Relaxed structures: B

A uniaxial stress strained pure B along [11-20]. Positive strain is tensile. The atoms and the rest of the lattice relaxed, so that the only stress is the imposed one.

B (R-3m), relaxed in rMS-RPBEl (VASP):
{"group": "R-3m", "cell": {"a": 4.913, "c": 12.612}, "sites": [["B", "18h", 0.0609, 0.5305, 0.8091], ["B", "18h", 0.0951, 0.5476, 0.0581]]}

B (R-3m), -1.5% uniaxial strain along [11-20], relaxed in r2SCAN (VASP):
{"group": "C2/m", "cell": {"a": 8.516, "b": 4.826, "c": 5.044, "beta": 124.12}, "sites": [["B", "4i", 0.0097, 0.5, 0.1738], ["B", "4i", 0.2193, 0.5, 0.5718], ["B", "8j", 0.0735, 0.203, 0.4267], ["B", "8j", 0.1674, 0.3208, 0.8253]]}

B (R-3m), -1.5% uniaxial strain along [11-20], relaxed in PBEsol (VASP):
{"group": "C2/m", "cell": {"a": 8.478, "b": 4.805, "c": 5.034, "beta": 124.03}, "sites": [["B", "4i", 0.0104, 0.5, 0.1747], ["B", "4i", 0.2206, 0.5, 0.5721], ["B", "8j", 0.0739, 0.2017, 0.4266], ["B", "8j", 0.1673, 0.3201, 0.8244]]}

B (R-3m), -1.5% uniaxial strain along [11-20], relaxed in rMS-RPBEl (VASP):
{"group": "C2/m", "cell": {"a": 8.536, "b": 4.839, "c": 5.075, "beta": 123.99}, "sites": [["B", "4i", 0.0104, 0.5, 0.1741], ["B", "4i", 0.2202, 0.5, 0.5718], ["B", "8j", 0.074, 0.202, 0.4269], ["B", "8j", 0.1676, 0.32, 0.825]]}

B (R-3m), -0.75% uniaxial strain along [11-20], relaxed in r2SCAN (VASP):
{"group": "C2/m", "cell": {"a": 8.502, "b": 4.863, "c": 5.042, "beta": 124.13}, "sites": [["B", "4i", 0.0098, 0.5, 0.174], ["B", "4i", 0.2199, 0.5, 0.5723], ["B", "8j", 0.0737, 0.2042, 0.427], ["B", "8j", 0.1676, 0.3215, 0.8256]]}

B (R-3m), -0.75% uniaxial strain along [11-20], relaxed in PBEsol (VASP):
{"group": "C2/m", "cell": {"a": 8.464, "b": 4.842, "c": 5.033, "beta": 124.04}, "sites": [["B", "4i", 0.0105, 0.5, 0.1748], ["B", "4i", 0.2211, 0.5, 0.5726], ["B", "8j", 0.0741, 0.2028, 0.4268], ["B", "8j", 0.1676, 0.3208, 0.8247]]}

B (R-3m), -0.75% uniaxial strain along [11-20], relaxed in rMS-RPBEl (VASP):
{"group": "C2/m", "cell": {"a": 8.523, "b": 4.876, "c": 5.073, "beta": 124.0}, "sites": [["B", "4i", 0.0105, 0.5, 0.1743], ["B", "4i", 0.2207, 0.5, 0.5722], ["B", "8j", 0.0742, 0.2031, 0.4272], ["B", "8j", 0.1678, 0.3207, 0.8253]]}

B (R-3m), +0.75% uniaxial strain along [11-20], relaxed in r2SCAN (VASP):
{"group": "C2/m", "cell": {"a": 8.471, "b": 4.937, "c": 5.039, "beta": 124.15}, "sites": [["B", "4i", 0.01, 0.5, 0.1743], ["B", "4i", 0.2213, 0.5, 0.5733], ["B", "8j", 0.0741, 0.207, 0.4274], ["B", "8j", 0.1682, 0.3229, 0.8262]]}

B (R-3m), +0.75% uniaxial strain along [11-20], relaxed in PBEsol (VASP):
{"group": "C2/m", "cell": {"a": 8.433, "b": 4.915, "c": 5.029, "beta": 124.05}, "sites": [["B", "4i", 0.0108, 0.5, 0.1752], ["B", "4i", 0.2223, 0.5, 0.5735], ["B", "8j", 0.0746, 0.2053, 0.4272], ["B", "8j", 0.1681, 0.3223, 0.8253]]}

B (R-3m), +0.75% uniaxial strain along [11-20], relaxed in rMS-RPBEl (VASP):
{"group": "C2/m", "cell": {"a": 8.494, "b": 4.95, "c": 5.07, "beta": 124.01}, "sites": [["B", "4i", 0.0107, 0.5, 0.1746], ["B", "4i", 0.222, 0.5, 0.5731], ["B", "8j", 0.0746, 0.2056, 0.4276], ["B", "8j", 0.1683, 0.3221, 0.8259]]}

B (R-3m), +1.5% uniaxial strain along [11-20], relaxed in r2SCAN (VASP):
{"group": "C2/m", "cell": {"a": 8.453, "b": 4.973, "c": 5.038, "beta": 124.15}, "sites": [["B", "4i", 0.0101, 0.5, 0.1745], ["B", "4i", 0.2222, 0.5, 0.5739], ["B", "8j", 0.0744, 0.2086, 0.4277], ["B", "8j", 0.1685, 0.3236, 0.8265]]}

B (R-3m), +1.5% uniaxial strain along [11-20], relaxed in PBEsol (VASP):
{"group": "C2/m", "cell": {"a": 8.416, "b": 4.951, "c": 5.027, "beta": 124.06}, "sites": [["B", "4i", 0.0109, 0.5, 0.1754], ["B", "4i", 0.2231, 0.5, 0.5741], ["B", "8j", 0.0748, 0.2067, 0.4274], ["B", "8j", 0.1684, 0.323, 0.8256]]}

B (R-3m), +1.5% uniaxial strain along [11-20], relaxed in rMS-RPBEl (VASP):
{"group": "C2/m", "cell": {"a": 8.477, "b": 4.986, "c": 5.068, "beta": 124.01}, "sites": [["B", "4i", 0.0108, 0.5, 0.1748], ["B", "4i", 0.2228, 0.5, 0.5736], ["B", "8j", 0.0748, 0.207, 0.4278], ["B", "8j", 0.1686, 0.3228, 0.8262]]}

B (R-3m), +1.5% uniaxial strain along [11-20], other dimensions held, relaxed in r2SCAN (VASP):
{"group": "C2/m", "cell": {"a": 8.487, "b": 4.973, "c": 5.041, "beta": 124.14}, "sites": [["B", "4i", 0.0099, 0.5, 0.1743], ["B", "4i", 0.2214, 0.5, 0.5734], ["B", "8j", 0.0741, 0.2084, 0.4275], ["B", "8j", 0.1682, 0.3235, 0.8265]]}

B (R-3m), +1.5% uniaxial strain along [11-20], other dimensions held, relaxed in PBEsol (VASP):
{"group": "C2/m", "cell": {"a": 8.449, "b": 4.951, "c": 5.031, "beta": 124.05}, "sites": [["B", "4i", 0.0107, 0.5, 0.1752], ["B", "4i", 0.2224, 0.5, 0.5735], ["B", "8j", 0.0746, 0.2065, 0.4273], ["B", "8j", 0.1682, 0.3229, 0.8256]]}

B (R-3m), +1.5% uniaxial strain along [11-20], other dimensions held, relaxed in rMS-RPBEl (VASP):
{"group": "C2/m", "cell": {"a": 8.509, "b": 4.986, "c": 5.071, "beta": 124.01}, "sites": [["B", "4i", 0.0106, 0.5, 0.1746], ["B", "4i", 0.2221, 0.5, 0.5731], ["B", "8j", 0.0746, 0.2068, 0.4277], ["B", "8j", 0.1684, 0.3227, 0.8262]]}
